Trigonal Cs3Rb2LiSb2 from first principles

This crystal was built from Cs3Rb2CuSb2 (R-3m) by replacing Cu by Li.

Method
The geometry is from r2SCAN (our DFT code, 500 eV cutoff) under symmetry constraints. Single-point runs followed with G0W0@PBEsol (VASP). Values from PBEsol (our DFT code) follow a separate relaxation.

Computing times, on virtual CPUs of a shared AMD EPYC server
Method | k-points | One run
r2SCAN (our DFT code) | 5×5×5 | 70 s on 1 CPU
PBEsol (our DFT code) | 5×5×5 | 42 s on 1 CPU
HSE06 (our DFT code) | 3×3×3 | 48 s on 2 CPUs
HISS (our DFT code) | 3×3×3 | 54 s on 2 CPUs
G0W0@PBEsol (VASP) | 2×2×2 | not given
evGW@r2SCAN (VASP) | 2×2×2 | not given
One run is the wall time to compute the 8-atom cell from scratch, at fixed geometry with those k-points, plus any analysis of its bands, orbitals and charges, which differs between methods.

The G0W0@PBEsol gap is rough, as its basis and k-mesh aren't fully converged. Spin-orbit coupling is left out of the properties listed below, though the crystal holds Sb.

Structure
The crystal is trigonal (R-3m). Its primitive cell in extended XYZ format, in Å:
8
Lattice="0 3.1946 5.5331 0 6.3891 0 -10.0138 -3.1946 1.8444" pbc="T T T"
Li -5.007 0 3.689
Rb -1.459 3.195 1.844
Rb -8.555 3.195 5.533
Sb -7.646 0 3.689
Sb -2.368 6.389 3.689
Cs 0 0 0
Cs -5.942 3.195 1.844
Cs -4.071 3.195 5.533

Properties
Band gap (eV): r2SCAN gives 1.33, G0W0@PBEsol gives 1.53, PBEsol gives 0.85
Formation energy (eV/atom): r2SCAN gives −0.587, PBEsol gives −0.442
Volume per atom (Å³): r2SCAN gives 44.25, PBEsol gives 42.33
Mean static permittivity: r2SCAN gives 13.8
Bulk modulus (GPa): PBEsol gives 12
Harmonic-mean electron mass (m_e): r2SCAN gives 0.200, PBEsol gives 0.163

In r2SCAN the gap is indirect; the valence edge is mainly Sb p; the conduction edge is mainly Cs s and Sb s. evGW@r2SCAN tends to overestimate gaps. The self-consistent evGW@r2SCAN in the program VASP gives a band gap of 2.11 eV.

Stability
At 0 K, r2SCAN finds no imaginary vibration at the zone centre.